Tetragonal Au7Li from first principles

Au7Li was modelled from Ag7Cu (I4/mmm) by replacing Ag by Au, then replacing Cu by Li.

Method
r2SCAN: meta-GGA DFT, gave the structure
HSE06: hybrid DFT, relaxed for itself
PBEsol: plane-wave DFT, relaxed for itself
PET-OMat-S: machine-learned potential, relaxed for itself

Computing times, on virtual CPUs of a shared AMD EPYC server
Method | k-points | One run
r2SCAN | 9×9×9 | 67 s on 1 CPU
PBEsol | 9×9×9 | 42 s on 1 CPU
r2SCAN (second run) | 9×9×9 | 58 s on 2 CPUs
HISS | 7×7×7 | 38 s on 8 CPUs
HSE06 | 7×7×7 | 37 s on 8 CPUs
PET-OMat-S | n/a | under 1 s on 1 CPU
One run is the wall time to compute the 8-atom cell from scratch, at fixed geometry with those k-points, plus any analysis of its bands, orbitals and charges, which differs between methods.

HSE06 tends to make a metal's bands too wide and its moments too large, so a GGA is often nearer to measurement. The density of states is a broadened average over interpolated bands, and can be 20% or more from the value at the Fermi level itself.

Structure
Tetragonal, I4/mmm (No. 139), with a = 4.043 Å, c = 16.603 Å
Li 2a (0, 0, 0)
Au 2b (0, 0, 1/2), 4e (0, 0, 0.2527), 8g (0, 1/2, 0.1207)

Properties
Property | Method and value
Formation energy (eV/atom) | r2SCAN gives −0.185, HSE06 gives −0.171, PBEsol gives −0.178, PET-OMat-S gives −0.195
Volume per atom (Å³) | r2SCAN gives 16.96, HSE06 gives 17.02, PBEsol gives 16.48, PET-OMat-S gives 17.39
Bulk modulus (GPa) | HSE06 gives 129, PBEsol gives 150, PET-OMat-S gives 115
Density of states at E_F (states/eV per atom) | r2SCAN gives 0.26, HSE06 gives 0.25, PBEsol gives 0.26
Shear modulus (GPa) | HSE06 gives 28, PBEsol gives 32, PET-OMat-S gives 20
Debye temperature from elasticity (K) | HSE06 gives 169, PBEsol gives 179, PET-OMat-S gives 143
Highest phonon at Γ (cm⁻¹) | HSE06 gives 294, PBEsol gives 317, PET-OMat-S gives 273

It has no band gap in r2SCAN, and the states at the Fermi level are mainly Au s, Au d and Au p. It has none in HISS or HSE06 either.

Stability
At 0 K, PBEsol finds no imaginary vibration at the zone centre.